Relaxed structures: TaNb2Au6

Hydrostatic pressure was applied to TaNb2Au6. The atoms and the lattice relaxed at each pressure.

TaNb2Au6 (R-3m), relaxed in optB88-vdW (VASP):
{"group": "R-3m", "cell": {"a": 8.124, "c": 8.315}, "sites": [["Au", "18g", 0, 0.3335, 0.5], ["Nb", "6c", 0, 0, 0.3341], ["Ta", "3a", 0, 0, 0]]}

TaNb2Au6 (R-3m), relaxed in OFR2 (VASP):
{"group": "R-3m", "cell": {"a": 8.014, "c": 8.199}, "sites": [["Au", "18g", 0, 0.3334, 0.5], ["Nb", "6c", 0, 0, 0.3345], ["Ta", "3a", 0, 0, 0]]}

TaNb2Au6 (R-3m), relaxed in r2SCAN+SOC (our DFT code):
{"group": "R-3m", "cell": {"a": 8.044, "c": 8.227}, "sites": [["Au", "18g", 0, 0.3335, 0.5], ["Nb", "6c", 0, 0, 0.3347], ["Ta", "3a", 0, 0, 0]]}

TaNb2Au6 (R-3m), at 2 GPa, relaxed in r2SCAN (our DFT code):
{"group": "R-3m", "cell": {"a": 8.036, "c": 8.212}, "sites": [["Au", "18g", 0, 0.3335, 0.5], ["Nb", "6c", 0, 0, 0.3346], ["Ta", "3a", 0, 0, 0]]}

TaNb2Au6 (R-3m), at 2 GPa, relaxed in PBEsol (our DFT code):
{"group": "R-3m", "cell": {"a": 7.973, "c": 8.174}, "sites": [["Au", "18g", 0, 0.3334, 0.5], ["Nb", "6c", 0, 0, 0.3347], ["Ta", "3a", 0, 0, 0]]}

TaNb2Au6 (R-3m), at 2 GPa, relaxed in OFR2 (VASP):
{"group": "R-3m", "cell": {"a": 7.988, "c": 8.174}, "sites": [["Au", "18g", 0, 0.3334, 0.5], ["Nb", "6c", 0, 0, 0.3345], ["Ta", "3a", 0, 0, 0]]}

TaNb2Au6 (R-3m), at 2 GPa, relaxed in r2SCAN+SOC (our DFT code):
{"group": "R-3m", "cell": {"a": 8.018, "c": 8.201}, "sites": [["Au", "18g", 0, 0.3335, 0.5], ["Nb", "6c", 0, 0, 0.3347], ["Ta", "3a", 0, 0, 0]]}

TaNb2Au6 (R-3m), at 2 GPa, relaxed in HSE06 (our DFT code):
{"group": "R-3m", "cell": {"a": 8.033, "c": 8.172}, "sites": [["Au", "18g", 0, 0.3335, 0.5], ["Nb", "6c", 0, 0, 0.3353], ["Ta", "3a", 0, 0, 0]]}

TaNb2Au6 (R-3m), at 4 GPa, relaxed in r2SCAN (our DFT code):
{"group": "R-3m", "cell": {"a": 8.011, "c": 8.187}, "sites": [["Au", "18g", 0, 0.3335, 0.5], ["Nb", "6c", 0, 0, 0.3346], ["Ta", "3a", 0, 0, 0]]}

TaNb2Au6 (R-3m), at 4 GPa, relaxed in PBEsol (our DFT code):
{"group": "R-3m", "cell": {"a": 7.949, "c": 8.15}, "sites": [["Au", "18g", 0, 0.3334, 0.5], ["Nb", "6c", 0, 0, 0.3347], ["Ta", "3a", 0, 0, 0]]}

TaNb2Au6 (R-3m), at 4 GPa, relaxed in OFR2 (VASP):
{"group": "R-3m", "cell": {"a": 7.964, "c": 8.15}, "sites": [["Au", "18g", 0, 0.3334, 0.5], ["Nb", "6c", 0, 0, 0.3345], ["Ta", "3a", 0, 0, 0]]}

TaNb2Au6 (R-3m), at 4 GPa, relaxed in r2SCAN+SOC (our DFT code):
{"group": "R-3m", "cell": {"a": 7.994, "c": 8.177}, "sites": [["Au", "18g", 0, 0.3335, 0.5], ["Nb", "6c", 0, 0, 0.3347], ["Ta", "3a", 0, 0, 0]]}

TaNb2Au6 (R-3m), at 4 GPa, relaxed in HSE06 (our DFT code):
{"group": "R-3m", "cell": {"a": 8.008, "c": 8.149}, "sites": [["Au", "18g", 0, 0.3335, 0.5], ["Nb", "6c", 0, 0, 0.3353], ["Ta", "3a", 0, 0, 0]]}

TaNb2Au6 (R-3m), at 6 GPa, relaxed in r2SCAN (our DFT code):
{"group": "R-3m", "cell": {"a": 7.987, "c": 8.165}, "sites": [["Au", "18g", 0, 0.3335, 0.5], ["Nb", "6c", 0, 0, 0.3345], ["Ta", "3a", 0, 0, 0]]}

TaNb2Au6 (R-3m), at 6 GPa, relaxed in PBEsol (our DFT code):
{"group": "R-3m", "cell": {"a": 7.926, "c": 8.128}, "sites": [["Au", "18g", 0, 0.3334, 0.5], ["Nb", "6c", 0, 0, 0.3347], ["Ta", "3a", 0, 0, 0]]}

TaNb2Au6 (R-3m), at 6 GPa, relaxed in OFR2 (VASP):
{"group": "R-3m", "cell": {"a": 7.94, "c": 8.129}, "sites": [["Au", "18g", 0, 0.3334, 0.5], ["Nb", "6c", 0, 0, 0.3345], ["Ta", "3a", 0, 0, 0]]}

TaNb2Au6 (R-3m), at 6 GPa, relaxed in r2SCAN+SOC (our DFT code):
{"group": "R-3m", "cell": {"a": 7.97, "c": 8.154}, "sites": [["Au", "18g", 0, 0.3335, 0.5], ["Nb", "6c", 0, 0, 0.3347], ["Ta", "3a", 0, 0, 0]]}

TaNb2Au6 (R-3m), at 6 GPa, relaxed in HSE06 (our DFT code):
{"group": "R-3m", "cell": {"a": 7.983, "c": 8.127}, "sites": [["Au", "18g", 0, 0.3334, 0.5], ["Nb", "6c", 0, 0, 0.3352], ["Ta", "3a", 0, 0, 0]]}

TaNb2Au6 (R-3m), at 8 GPa, relaxed in r2SCAN (our DFT code):
{"group": "R-3m", "cell": {"a": 7.964, "c": 8.142}, "sites": [["Au", "18g", 0, 0.3335, 0.5], ["Nb", "6c", 0, 0, 0.3346], ["Ta", "3a", 0, 0, 0]]}

TaNb2Au6 (R-3m), at 8 GPa, relaxed in PBEsol (our DFT code):
{"group": "R-3m", "cell": {"a": 7.905, "c": 8.106}, "sites": [["Au", "18g", 0, 0.3334, 0.5], ["Nb", "6c", 0, 0, 0.3347], ["Ta", "3a", 0, 0, 0]]}

TaNb2Au6 (R-3m), at 8 GPa, relaxed in optB88-vdW (VASP):
{"group": "R-3m", "cell": {"a": 8.017, "c": 8.211}, "sites": [["Au", "18g", 0, 0.3335, 0.5], ["Nb", "6c", 0, 0, 0.3342], ["Ta", "3a", 0, 0, 0]]}

TaNb2Au6 (R-3m), at 8 GPa, relaxed in OFR2 (VASP):
{"group": "R-3m", "cell": {"a": 7.919, "c": 8.107}, "sites": [["Au", "18g", 0, 0.3334, 0.5], ["Nb", "6c", 0, 0, 0.3346], ["Ta", "3a", 0, 0, 0]]}

TaNb2Au6 (R-3m), at 8 GPa, relaxed in r2SCAN+SOC (our DFT code):
{"group": "R-3m", "cell": {"a": 7.948, "c": 8.132}, "sites": [["Au", "18g", 0, 0.3335, 0.5], ["Nb", "6c", 0, 0, 0.3347], ["Ta", "3a", 0, 0, 0]]}

TaNb2Au6 (R-3m), at 8 GPa, relaxed in HSE06 (our DFT code):
{"group": "R-3m", "cell": {"a": 7.959, "c": 8.106}, "sites": [["Au", "18g", 0, 0.3334, 0.5], ["Nb", "6c", 0, 0, 0.3352], ["Ta", "3a", 0, 0, 0]]}
